Relaxed structures: Sc4InN5

In Sc4InN5, one N atom in 15 (next to 2 In and 4 Sc) was replaced by C or Se. All runs used one cell of 30 atoms, in which the atoms and the lattice relaxed.

C substituting for N (next to 2 In and 4 Sc) in Sc4InN5 (C2/m), 1 in 15, relaxed in PBE (Quantum ESPRESSO):
30
Lattice="-5.3285 -4.8458 -0.0199 -5.3285 4.8458 -0.0199 3.8496 0 -6.8865" pbc="T T T"
Sc -2.93 -3.233 -6.231
Sc -2.941 0 -6.244
Sc -2.93 3.233 -6.231
N -4.417 -1.624 -5.616
N 0.936 0 -5.582
N -4.417 1.624 -5.616
Sc -5.835 0 -4.855
Sc -0.503 -1.628 -4.845
Sc -0.503 1.628 -4.845
N -1.878 -3.256 -4.19
C -1.905 0 -4.174
N -1.878 3.256 -4.19
In -3.377 -1.599 -3.47
In -3.377 1.599 -3.47
In 1.916 0 -3.449
N -4.909 -3.219 -2.741
N -4.955 0 -2.718
N -4.909 3.219 -2.741
Sc -6.298 -1.61 -2.086
Sc -6.298 1.61 -2.086
Sc -0.969 0 -2.046
N -7.741 0 -1.353
N -2.406 -1.622 -1.302
N -2.406 1.622 -1.302
Sc -3.875 -3.223 -0.699
Sc -3.884 0 -0.688
Sc -3.875 3.223 -0.699
N -5.331 -1.618 -0.027
N 0.001 0 -0.003
N -5.331 1.618 -0.027

Se substituting for N (next to 2 In and 4 Sc) in Sc4InN5 (C2/m), 1 in 15, relaxed in PBE (Quantum ESPRESSO):
30
Lattice="-5.4021 -4.9009 0.0016 -5.4021 4.9009 0.0016 3.9308 0 -7.0058" pbc="T T T"
N -6.861 0 -6.966
Sc -3.003 0 -6.543
Sc -2.914 -3.239 -6.301
Sc -2.914 3.239 -6.301
N -4.439 -1.621 -5.699
N 0.973 0 -5.655
N -4.439 1.621 -5.699
Sc -0.358 -1.775 -5.032
Sc -0.358 1.775 -5.032
Sc -5.884 0 -4.905
N -1.882 -3.266 -4.243
Se -1.978 0 -4.211
N -1.882 3.266 -4.243
In 1.97 0 -3.548
In -3.578 -1.771 -3.356
In -3.578 1.771 -3.356
N -5.001 0 -2.754
N -4.991 -3.3 -2.737
N -4.991 3.3 -2.737
Sc -6.408 -1.654 -2.119
Sc -6.408 1.654 -2.119
Sc -0.906 0 -1.866
N -7.856 0 -1.406
N -2.417 -1.643 -1.312
N -2.417 1.643 -1.312
Sc -3.927 -3.255 -0.685
Sc -3.928 0 -0.67
Sc -3.927 3.255 -0.685
N -5.382 -1.642 -0.022
N -5.382 1.642 -0.022
